Relaxed structures: Pd4Ni4Pt

In Pd4Ni4Pt, every Pt atom was replaced by Mn, Fe or Co. Each began in the structure of Pd4Ni4Pt, and the atoms and the lattice relaxed within its symmetry.

Pd4Ni4Pt (I4/mmm), spin-polarized, relaxed in r2SCAN:
{"group": "I4/mmm", "cell": {"a": 8.073, "c": 3.654}, "sites": [["Ni", "8h", 0.1666, 0.1666, 0.5], ["Pd", "8i", 0, 0.3257, 0], ["Pt", "2a", 0, 0, 0]]}

Pd4FeNi4 (I4/mmm), spin-polarized, relaxed in r2SCAN:
{"group": "I4/mmm", "cell": {"a": 7.832, "c": 3.746}, "sites": [["Fe", "2a", 0, 0, 0], ["Ni", "8h", 0.16, 0.16, 0.5], ["Pd", "8i", 0, 0.3208, 0]]}

Pd4FeNi4 (I4/mmm), spin-polarized, relaxed in PBEsol:
{"group": "I4/mmm", "cell": {"a": 7.78, "c": 3.708}, "sites": [["Fe", "2a", 0, 0, 0], ["Ni", "8h", 0.1602, 0.1602, 0.5], ["Pd", "8i", 0, 0.3213, 0]]}

Pd4CoNi4 (I4/mmm), spin-polarized, relaxed in PBEsol:
{"group": "I4/mmm", "cell": {"a": 7.769, "c": 3.696}, "sites": [["Co", "2a", 0, 0, 0], ["Ni", "8h", 0.1591, 0.1591, 0.5], ["Pd", "8i", 0, 0.3211, 0]]}
